Relaxed structures: Ta8Ni3Pt

The Pt and Ni atoms of Ta8Ni3Pt were arranged in different patterns on the sites that they share. All patterns used one cell of 24 atoms with 8 of these sites, and the atoms and the lattice relaxed.

Ta8Ni3Pt (Ibam), relaxed in PBEsol:
{"group": "Ibam", "cell": {"a": 8.807, "b": 9.762, "c": 8.792}, "sites": [["Ni", "4a", 0, 0, 0.25], ["Ni", "8g", 0, 0.2462, 0.25], ["Pt", "4b", 0, 0.5, 0.25], ["Ta", "8j", 0.0911, 0.1255, 0.5], ["Ta", "8j", 0.0944, 0.3682, 0], ["Ta", "16k", 0.2433, 0.1281, 0.1578]]}

Ta8Ni3Pt (I4122), relaxed in PBEsol:
{"group": "I4_122", "cell": {"a": 8.807, "c": 9.751}, "sites": [["Ni", "4b", 0, 0, 0.5], ["Ni", "8c", 0, 0, 0.2536], ["Pt", "4a", 0, 0, 0], ["Ta", "8f", 0.0902, 0.75, 0.625], ["Ta", "8f", 0.0955, 0.75, 0.125], ["Ta", "16g", 0.0923, 0.2428, 0.3771]]}

Ta8Ni3Pt (I4/m), relaxed in PBEsol:
{"group": "I4/m", "cell": {"a": 8.793, "c": 9.778}, "sites": [["Ni", "4e", 0, 0, 0.3795], ["Ni", "8g", 0, 0.5, 0.1246], ["Pt", "4e", 0, 0, 0.1303], ["Ta", "8h", 0.0914, 0.7524, 0.5], ["Ta", "8h", 0.0929, 0.7404, 0], ["Ta", "16i", 0.0926, 0.2558, 0.2531]]}
